Crystal record: Zr2PtS4Se2 (C2/m)

This crystal was derived from Sn2PtS4Se2 (C2/m; itself made from SnS2 by substitution) by replacing Sn by Zr.

The geometry is from r2SCAN+D3(BJ) (500 eV cutoff) under symmetry constraints. Values from the hybrid HSE06+D3(BJ) and rVV10 follow a separate relaxation.

Computing times, on virtual CPUs of a shared Intel Xeon server
Method | k-points | One run
r2SCAN+D3(BJ) | 8×8×4 | 3.3 min on 2 CPUs
rVV10 | 8×8×4 | 3.3 min on 1 CPU
r2SCAN | 8×8×4 | 4.4 min on 1 CPU
HSE06+D3(BJ) | 8×8×4 | 2.5 min on 8 CPUs
One run is the wall time to compute the 9-atom cell from scratch, at fixed geometry with those k-points, plus any analysis of its bands, orbitals and charges, which differs between methods.

Spin-orbit coupling is left out of the properties listed below, though the crystal holds Pt. The formation energy's elemental references include the S8 molecule. HSE06+D3(BJ): In tests on layered crystals, this functional made a layer's own lattice about 1% too small, and put the layers about 3% too close.

The crystal is monoclinic (C2/m). Its primitive cell in POSCAR format:
Zr2PtS4Se2
1.0
-3.6909 0 0
1.8454 1.7731 -6.2135
0 -8.9414 0.457
S Se Zr Pt
4 2 2 1
Direct
0.3066 0.6133 0.3743
0.017 0.0339 0.278
0.983 0.9661 0.722
0.6934 0.3867 0.6257
0.3606 0.7211 0.9777
0.6394 0.2789 0.0223
0.6606 0.3213 0.3312
0.3394 0.6787 0.6688
0 0 0

Zr has 5 S at 2.53 to 2.58 and 1 Se at 2.69 Å; Pt has 2 S at 2.43 and 4 Se at 2.54 Å.

At 0 K, r2SCAN+D3(BJ) finds a vibration that is very soft or unstable.

Property | r2SCAN+D3(BJ) | HSE06+D3(BJ) | rVV10
Band gap (eV) | 0.76 | 0.84 | 0.36
Formation energy (eV/atom) | −1.317 | −1.311 | −1.169
Volume per atom (Å³) | 22.45 | 20.95 | 22.96
Harmonic-mean hole mass (m_e) | 0.50 | 0.33 | 0.42
Highest TO phonon at Γ (cm⁻¹) | 327 | n/a | 309

In r2SCAN+D3(BJ) the gap is indirect; the valence edge is mainly Se p and S p; the conduction edge is mainly Se p and Pt d.